Relaxed structures: NdBO3

In NdBO3 at 3 GPa, every Nd atom was replaced by Y, Lu or Bi. Each began in the structure of NdBO3, and the atoms and the lattice relaxed at 3 GPa within its symmetry.

NdBO3 (Pnma), at 3 GPa, spin-polarized, relaxed in PBEsol (VASP):
{"group": "Pnma", "cell": {"a": 5.519, "b": 4.982, "c": 8.066}, "sites": [["B", "4c", 0.0882, 0.75, 0.2586], ["Nd", "4c", 0.2445, 0.75, 0.915], ["O", "4c", 0.1019, 0.75, 0.4281], ["O", "8d", 0.095, 0.512, 0.1726]]}

LuBO3 (Pnma), at 3 GPa, relaxed in PBEsol (VASP) (doubtful):
{"group": "Pnma", "cell": {"a": 5.326, "b": 4.891, "c": 7.458}, "sites": [["B", "4c", 0.0774, 0.75, 0.2708], ["Lu", "4c", 0.2346, 0.75, 0.9114], ["O", "4c", 0.0938, 0.75, 0.4517], ["O", "8d", 0.0852, 0.5093, 0.1761]]}

BiBO3 (Pnma), at 3 GPa, relaxed in PBEsol (VASP):
{"group": "Pnma", "cell": {"a": 5.629, "b": 5.046, "c": 7.989}, "sites": [["B", "4c", 0.0833, 0.75, 0.2653], ["Bi", "4c", 0.2422, 0.75, 0.9151], ["O", "4c", 0.1025, 0.75, 0.4361], ["O", "8d", 0.0916, 0.5152, 0.1772]]}
